Relaxed structures: SnPS3

In SnPS3, every S atom was replaced by O, Se or Te. Each began in the structure of SnPS3, and the atoms and the lattice relaxed within its symmetry.

SnPSe3 (P21/c), held on the lattice of SnPS3, relaxed in PBE (VASP):
{"group": "P2_1/c", "cell": {"a": 6.626, "b": 7.702, "c": 11.444, "beta": 123.79}, "sites": [["P", "4e", 0.3681, 0.1051, 0.4354], ["Se", "4e", 0.1152, 0.515, 0.7274], ["Se", "4e", 0.2027, 0.1993, 0.5457], ["Se", "4e", 0.389, 0.6908, 0.5554], ["Sn", "4e", 0.3012, 0.6132, 0.261]]}
